Relaxed structures: Hf3ZrO8

In Hf3ZrO8, every Zr atom was replaced by Ti, Ge, Nb or Sn. Each began in the structure of Hf3ZrO8, and the atoms and the lattice relaxed within its symmetry.

Hf3TiO8 (P-4m2), unstable to distortion according to a learned potential, relaxed in PBE (VASP):
{"group": "P-4m2", "cell": {"a": 3.548, "c": 10.452}, "sites": [["Hf", "1a", 0, 0, 0], ["Hf", "2f", 0.5, 0.5, 0.2533], ["O", "2g", 0, 0.5, 0.0966], ["O", "2g", 0, 0.5, 0.3479], ["O", "2g", 0, 0.5, 0.5858], ["O", "2g", 0, 0.5, 0.8432], ["Ti", "1d", 0, 0, 0.5]]}

Hf3GeO8 (P-4m2), unstable to distortion according to a learned potential, relaxed in PBE (VASP):
{"group": "P-4m2", "cell": {"a": 3.533, "c": 10.659}, "sites": [["Ge", "1d", 0, 0, 0.5], ["Hf", "1a", 0, 0, 0], ["Hf", "2f", 0.5, 0.5, 0.2504], ["O", "2g", 0, 0.5, 0.0935], ["O", "2g", 0, 0.5, 0.3412], ["O", "2g", 0, 0.5, 0.583], ["O", "2g", 0, 0.5, 0.8426]]}

Hf3NbO8 (P-4m2), relaxed in PBE (VASP):
{"group": "P-4m2", "cell": {"a": 3.583, "c": 10.376}, "sites": [["Hf", "1a", 0, 0, 0], ["Hf", "2f", 0.5, 0.5, 0.2519], ["Nb", "1d", 0, 0, 0.5], ["O", "2g", 0, 0.5, 0.0984], ["O", "2g", 0, 0.5, 0.3504], ["O", "2g", 0, 0.5, 0.5946], ["O", "2g", 0, 0.5, 0.8464]]}

Hf3SnO8 (P-4m2), unstable to distortion according to a learned potential, relaxed in PBE (VASP):
{"group": "P-4m2", "cell": {"a": 3.593, "c": 10.633}, "sites": [["Hf", "1a", 0, 0, 0], ["Hf", "2f", 0.5, 0.5, 0.247], ["O", "2g", 0, 0.5, 0.0936], ["O", "2g", 0, 0.5, 0.3397], ["O", "2g", 0, 0.5, 0.5963], ["O", "2g", 0, 0.5, 0.8462], ["Sn", "1d", 0, 0, 0.5]]}

Hf3GeO8 (P-4m2), held on the lattice of Hf3ZrO8, relaxed in PBE (VASP):
{"group": "P-4m2", "cell": {"a": 3.597, "c": 10.485}, "sites": [["Ge", "1d", 0, 0, 0.5], ["Hf", "1a", 0, 0, 0], ["Hf", "2f", 0.5, 0.5, 0.2506], ["O", "2g", 0, 0.5, 0.0931], ["O", "2g", 0, 0.5, 0.341], ["O", "2g", 0, 0.5, 0.5848], ["O", "2g", 0, 0.5, 0.8421]]}
